Relaxed structures: La2ZnVO6

Films of La2ZnVO6 with (11-20) faces were cut to different thicknesses. Each has the bulk's composition, and bare surfaces. The in-plane lattice was held at the bulk's, and all atoms relaxed.

La2ZnVO6 (R-3), spin-polarized, relaxed in HSE06:
{"group": "R-3", "cell": {"a": 5.598, "c": 13.249}, "sites": [["La", "6c", 0, 0, 0.2505], ["O", "18f", 0.0152, 0.434, 0.2471], ["V", "3b", 0, 0, 0.5], ["Zn", "3a", 0, 0, 0]]}

The (11-20) surface of La2ZnVO6 (R-3), 5.6 Å film, spin-polarized, relaxed in HSE06:
20
Lattice="5.473 -0.0009 0 -0.2598 7.8275 0 0 0 18.291" pbc="T T F"
O 3.91 0.014 6.57
O 0.612 3.912 6.915
La 5.193 1.969 7.717
La 5.019 5.796 7.671
V 2.522 7.815 7.83
Zn 2.217 3.907 8.034
O 2.625 1.953 8.086
O 2.562 5.858 8.123
O 0.69 7.781 8.081
O 4.246 3.867 8.952
O 3.834 0.046 9.339
O -0.018 1.961 10.206
O 1.657 3.96 10.21
O 5.257 5.882 10.168
Zn 0.389 0.006 10.257
V 5.298 3.925 10.461
La 2.887 1.944 10.574
La 2.801 5.943 10.62
O 1.995 0.002 11.376
O 4.17 3.898 11.721

The (11-20) surface of La2ZnVO6 (R-3), 5.6 Å film, spin-polarized, relaxed in PBEsol:
20
Lattice="5.445 0 0 -0.2571 7.7865 0 0 0 18.291" pbc="T T F"
O 3.881 0.005 6.557
O 0.598 3.892 6.925
La 5.139 1.958 7.719
La 4.976 5.771 7.676
V 2.498 7.769 7.83
O 2.616 1.941 8.103
Zn 2.177 3.882 8.062
O 2.529 5.828 8.146
O 0.666 7.75 8.076
O 4.202 3.854 8.968
O 3.837 0.039 9.323
O -0.192 5.852 10.145
Zn 0.416 0.011 10.229
O -0.022 1.952 10.188
O 1.671 3.93 10.215
V 5.284 3.91 10.461
La 2.9 1.935 10.572
La 2.806 5.909 10.615
O 1.995 0.001 11.366
O 4.158 3.888 11.735

The (11-20) surface of La2ZnVO6 (R-3), 5.6 Å film, spin-polarized, relaxed in r2SCAN:
20
Lattice="5.4775 -0.0019 0 -0.2614 7.8348 0 0 0 18.291" pbc="T T F"
O 3.916 0.011 6.557
O 0.633 3.917 6.914
La 5.205 1.972 7.708
La 5.029 5.799 7.66
V 2.521 7.821 7.828
Zn 2.227 3.911 8.049
O 2.615 1.956 8.084
O 2.551 5.862 8.125
O 0.685 7.79 8.1
O 4.239 3.869 8.949
O 3.846 0.045 9.342
Zn 0.381 0.006 10.242
O -0.006 1.96 10.207
O 1.662 3.961 10.191
O 5.274 5.887 10.166
V 5.303 3.929 10.463
La 2.88 1.943 10.583
La 2.795 5.95 10.631
O 1.975 0 11.377
O 4.169 3.904 11.734

The (11-20) surface of La2ZnVO6 (R-3), 8.4 Å film, spin-polarized, relaxed in HSE06:
30
Lattice="5.473 -0.0009 0 -0.2598 7.8275 0 0 0 21.077" pbc="T T F"
O 0.547 3.934 6.723
O 3.903 7.79 6.682
La 5.282 2.015 7.664
Zn 2.284 3.897 7.679
V 2.875 0.008 7.826
O 2.805 1.972 7.773
La 5.131 5.789 7.752
O 2.683 5.834 7.988
O 1.078 0.006 8.25
O 4.34 3.784 9.011
O 3.718 0.083 9.468
O 1.493 3.821 9.525
O -0.184 5.884 10.336
Zn 0 0 10.539
La 2.69 2.058 10.544
V -0.13 3.914 10.539
La 2.523 5.769 10.533
O 5.397 1.942 10.742
O 3.72 4.006 11.552
O 1.495 7.744 11.609
O 0.873 4.042 12.066
O 4.135 7.82 12.827
O 2.53 1.993 13.089
La 0.082 2.037 13.325
O 2.408 5.855 13.304
V 2.338 7.818 13.251
Zn 2.93 3.929 13.398
La -0.069 5.812 13.413
O 1.311 0.036 14.395
O 4.666 3.893 14.354

The (11-20) surface of La2ZnVO6 (R-3), 8.4 Å film, spin-polarized, relaxed in PBEsol:
30
Lattice="5.445 0 0 -0.2571 7.7865 0 0 0 21.077" pbc="T T F"
O 3.935 7.757 6.728
O 0.57 3.912 6.756
Zn 2.313 3.882 7.687
O 2.794 1.95 7.813
La 5.286 2.019 7.75
La 5.131 5.764 7.782
V 2.873 0.016 7.859
O 2.649 5.822 7.991
O 1.077 0.014 8.346
O 4.264 3.814 8.991
O 3.704 0.059 9.488
O 1.469 3.786 9.507
O -0.155 5.854 10.377
Zn 0 0 10.539
V -0.129 3.893 10.539
La 2.507 5.736 10.526
La 2.681 2.051 10.551
O 5.343 1.932 10.7
O 3.718 4.001 11.57
O 1.484 7.728 11.589
O 0.924 3.972 12.086
O 4.111 7.773 12.731
O 2.539 1.965 13.086
V 2.314 7.77 13.218
La 0.057 2.022 13.295
La -0.098 5.768 13.327
O 2.393 5.837 13.264
Zn 2.874 3.904 13.391
O 1.253 0.029 14.349
O 4.618 3.875 14.321

The (11-20) surface of La2ZnVO6 (R-3), 8.4 Å film, spin-polarized, relaxed in r2SCAN:
30
Lattice="5.4775 -0.0019 0 -0.2614 7.8348 0 0 0 21.077" pbc="T T F"
O 0.582 3.939 6.733
O 3.946 7.804 6.688
La 5.324 2.023 7.695
Zn 2.329 3.906 7.682
V 2.896 0.014 7.826
O 2.808 1.974 7.777
La 5.167 5.798 7.754
O 2.683 5.842 7.974
O 1.098 0.01 8.318
O 4.321 3.81 9.004
O 3.74 0.076 9.471
O 1.487 3.825 9.506
O -0.183 5.892 10.36
Zn 0 0 10.539
La 2.684 2.052 10.546
V -0.131 3.917 10.539
La 2.533 5.781 10.531
O 5.4 1.94 10.717
O 3.729 4.008 11.571
O 1.477 7.757 11.606
O 0.895 4.023 12.073
O 4.118 7.823 12.759
O 2.533 1.991 13.103
La 0.05 2.034 13.323
O 2.408 5.858 13.3
V 2.32 7.819 13.251
Zn 2.887 3.927 13.395
La -0.108 5.81 13.383
O 4.634 3.894 14.344
O 1.27 0.029 14.389

The (11-20) surface of La2ZnVO6 (R-3), 11.1 Å film, spin-polarized, relaxed in HSE06:
40
Lattice="5.473 -0.0009 0 -0.2598 7.8275 0 0 0 23.8631" pbc="T T F"
O 0.798 3.915 6.754
O 4.321 7.695 6.856
O 2.665 1.703 7.349
La 0.044 1.929 7.643
Zn 2.486 3.872 7.726
V 3 0.041 7.823
La -0.102 5.791 7.76
O 2.546 5.982 7.928
O 1.217 0.127 8.812
O 4.183 3.595 8.828
O 3.77 0.217 9.468
O 1.381 3.809 9.511
O 5.111 5.801 10.173
V 5.288 3.914 10.528
La 2.539 5.861 10.473
Zn -0.194 7.815 10.493
La 2.602 1.956 10.573
O 0.038 2.007 10.887
O 3.749 4.011 11.524
O 1.442 7.491 11.762
O 0.905 4.25 12.101
O 4.07 7.729 12.339
O 2.568 1.907 12.976
La 0.005 1.958 13.29
V 2.532 7.826 13.335
Zn 2.541 3.926 13.37
La -0.193 5.88 13.39
O 2.709 5.939 13.69
O 1.225 0.105 14.352
O 4.31 3.696 14.395
O 3.897 0.317 15.035
O 1.39 3.787 15.051
O 5.273 5.758 15.935
V 5.08 3.872 16.04
Zn 0.12 0.041 16.137
La 2.449 5.949 16.103
La 2.563 1.985 16.22
O -0.059 2.21 16.514
O 3.499 4.045 17.007
O 1.549 7.826 17.109

The (11-20) surface of La2ZnVO6 (R-3), 11.1 Å film, spin-polarized, relaxed in PBEsol:
40
Lattice="5.445 0 0 -0.2571 7.7865 0 0 0 23.8631" pbc="T T F"
O 0.827 3.88 6.772
O 4.281 7.669 6.871
O 2.644 1.702 7.409
La 0.096 1.923 7.725
Zn 2.514 3.843 7.745
La -0.078 5.721 7.786
V 3.027 0.028 7.858
O 2.607 5.926 7.933
O 1.23 0.028 8.777
O 4.207 3.599 8.819
O 3.787 0.229 9.463
O 1.458 3.79 9.508
O 5.09 5.762 10.197
V 5.28 3.886 10.536
La 2.546 5.805 10.492
Zn -0.161 7.754 10.512
La 2.632 1.987 10.605
O 0.059 1.988 10.82
O 3.691 3.98 11.581
O 1.453 7.488 11.731
O 0.884 4.192 12.132
O 4.091 7.7 12.282
O 2.535 1.905 13.043
V 2.759 0.007 13.327
La -0.038 1.906 13.258
Zn 2.498 3.926 13.351
La 5.236 5.875 13.371
O 2.692 5.918 13.666
O 1.136 0.103 14.355
O 4.252 3.664 14.4
O 3.832 0.294 15.044
O 1.364 3.866 15.086
O 5.175 5.753 15.93
V 5.012 3.866 16.005
Zn 0.079 0.051 16.118
La 2.498 1.97 16.138
La 2.415 5.958 16.077
O -0.05 2.191 16.455
O 3.5 4.011 16.992
O 1.767 0.013 17.091

The (11-20) surface of La2ZnVO6 (R-3), 11.1 Å film, spin-polarized, relaxed in r2SCAN:
40
Lattice="5.4775 -0.0019 0 -0.2614 7.8348 0 0 0 23.8631" pbc="T T F"
O 0.81 3.921 6.756
O 4.316 7.703 6.828
O 2.68 1.731 7.362
La 0.045 1.937 7.655
Zn 2.494 3.879 7.732
V 3.01 0.043 7.804
La -0.102 5.799 7.754
O 2.565 5.974 7.926
O 1.221 0.128 8.816
O 4.18 3.62 8.832
O 3.784 0.201 9.459
O 1.388 3.788 9.5
O 5.151 5.812 10.187
V 5.292 3.915 10.525
La 2.536 5.876 10.48
Zn -0.197 7.822 10.496
La 2.621 1.953 10.574
O -0.004 2 10.869
O 3.755 4.043 11.556
O 1.431 7.534 11.752
O 0.915 4.218 12.111
O 4.069 7.706 12.307
O 2.612 1.917 12.994
V 2.794 0 13.338
La -0.013 1.963 13.289
Zn 2.543 3.929 13.367
La -0.19 5.875 13.383
O 2.673 5.938 13.676
O 1.22 0.128 14.363
O 4.301 3.713 14.404
O 3.905 0.294 15.031
O 1.387 3.788 15.047
O 5.259 5.776 15.937
Zn 0.114 0.038 16.131
V 5.075 3.872 16.059
La 2.449 5.953 16.109
La 2.563 1.98 16.208
O -0.072 2.186 16.501
O 3.508 4.046 17.035
O 1.537 7.831 17.107
